Relaxed structures: LiDySe2

One point defect at a time was put into LiDySe2: Li vacancy; Se vacancy; H interstitial. The perfect cell has 28 atoms. Its lattice was held, and the atoms relaxed.

LiDySe2 (R-3m), spin-polarized, relaxed in PBEsol:
{"group": "R-3m", "cell": {"a": 4.009, "c": 19.106}, "sites": [["Dy", "3b", 0, 0, 0.5], ["Li", "3a", 0, 0, 0], ["Se", "6c", 0, 0, 0.2517]]}

LiDySe2 (R-3m), spin-polarized, relaxed in r2SCAN:
{"group": "R-3m", "cell": {"a": 4.05, "c": 19.572}, "sites": [["Dy", "3b", 0, 0, 0.5], ["Li", "3a", 0, 0, 0], ["Se", "6c", 0, 0, 0.2507]]}

A neutral Li vacancy in LiDySe2 (R-3m), 28-atom cell, spin-polarized, relaxed in PBEsol:
{"group": "R-3", "cell": {"a": 10.606, "c": 19.106}, "sites": [["Dy", "3b", 0, 0, 0.5], ["Dy", "18f", 0.0476, 0.8108, 0.1641], ["Li", "18f", 0.0497, 0.8088, 0.667], ["Se", "6c", 0, 0, 0.2501], ["Se", "18f", 0.0489, 0.8054, 0.9173], ["Se", "18f", 0.0494, 0.811, 0.4153]]}
